Relaxed structures: VS2

Shear strain was applied to VS2 between [1-100] and [0001]. The strain is the decrease of the right angle between them, in hundredths of a radian. Only the atoms relaxed in the strained cells.

VS2 (P63/mmc), +1.2% shear strain between [1-100] and [0001], spin-polarized, relaxed in rev-vdW-DF2 (VASP):
{"group": "C2/m", "cell": {"a": 5.47, "b": 3.158, "c": 11.836, "beta": 90.69}, "sites": [["S", "4i", 0.164, 0.5, 0.6247], ["S", "4i", 0.1698, 0.5, 0.8753], ["V", "4i", 0.1664, 0.5, 0.25]]}

VS2 (P63/mmc), +2.4% shear strain between [1-100] and [0001], spin-polarized, relaxed in rev-vdW-DF2 (VASP):
{"group": "C2/m", "cell": {"a": 5.471, "b": 3.158, "c": 11.837, "beta": 91.38}, "sites": [["S", "4i", 0.1618, 0.5, 0.6247], ["S", "4i", 0.1734, 0.5, 0.8753], ["V", "4i", 0.1657, 0.5, 0.25]]}

VS2 (P63/mmc), +3.6% shear strain between [1-100] and [0001], spin-polarized, relaxed in rev-vdW-DF2 (VASP):
{"group": "C2/m", "cell": {"a": 5.471, "b": 3.158, "c": 11.838, "beta": 92.06}, "sites": [["S", "4i", 0.1606, 0.5, 0.6247], ["S", "4i", 0.1781, 0.5, 0.8753], ["V", "4i", 0.164, 0.5, 0.25]]}
